MgZn3SeTe3 (P3m1)

MgZn3SeTe3 was derived from MgCd3SeTe3 (P3m1; itself made from CdTe by substitution) by replacing Cd by Zn.

VASP relaxed the cell in PBEsol, with PBE PAW potentials (Mg, Zn, Se, Te), a 450 eV cutoff, Gaussian smearing of 0.02 eV. A copy was also relaxed with the hybrid HSE06 (VASP) and the machine-learned potential PET-MAD-S 1.6.

Computing times, on virtual CPUs of a shared Intel Xeon server
Method | k-points | One run
PBEsol (VASP) | 7×7×2 | 1.7 min on 1 CPU
r2SCAN (VASP) | 7×7×2 | 2.6 min on 2 CPUs
HSE06 (VASP) | 4×4×1 | 96 s on 6 CPUs
M06-SX (VASP) | 4×4×1 | 98 s on 8 CPUs
PET-MAD-S 1.6 | n/a | under 1 s on 1 CPU
One run is the wall time to compute the 8-atom cell from scratch, at fixed geometry with those k-points, plus any analysis of its bands, orbitals and charges, which differs between methods. Semilocal runs correct the energies, forces and stresses of HSE06 (VASP) and M06-SX (VASP) for a coarse k-mesh, and a single run's time leaves them out.

Spin-orbit coupling is left out of the properties listed below, though the crystal holds Te. The HSE06 k-mesh is coarse, which can put its gap about 0.1 eV off.

Band gap (eV): PBEsol gives 0.66, HSE06 gives 1.61
Formation energy (eV/atom): PBEsol gives −0.527, HSE06 gives −0.744, PET-MAD-S 1.6 gives −0.742
Volume per atom (Å³): PBEsol gives 27.78, HSE06 gives 28.57, PET-MAD-S 1.6 gives 28.25
Bulk modulus (GPa): PBEsol gives 48, PET-MAD-S 1.6 gives 45
Harmonic-mean electron mass (m_e): PBEsol gives 0.114, HSE06 gives 0.162

In PBEsol the gap is direct; the valence edge is mainly Te p. AK13 in the program VASP disagrees on the harmonic-mean electron mass, giving 0.267 m_e.

At 0 K, PBEsol finds no imaginary vibration at the zone centre.

{"space_group": "P3m1 (No. 156)", "abc_angstrom": [4.258, 4.258, 14.151], "angles": [90, 90, 120], "sites": [["Mg", "1b", 0.3333, 0.6667, 0.7492], ["Se", "1b", 0.3333, 0.6667, 0.4343], ["Zn", "1a", 0, 0, 0.0112], ["Zn", "1b", 0.3333, 0.6667, 0.2611], ["Zn", "1a", 0, 0, 0.4828], ["Te", "1a", 0, 0, 0.1967], ["Te", "1a", 0, 0, 0.6685], ["Te", "1b", 0.3333, 0.6667, 0.9464]]}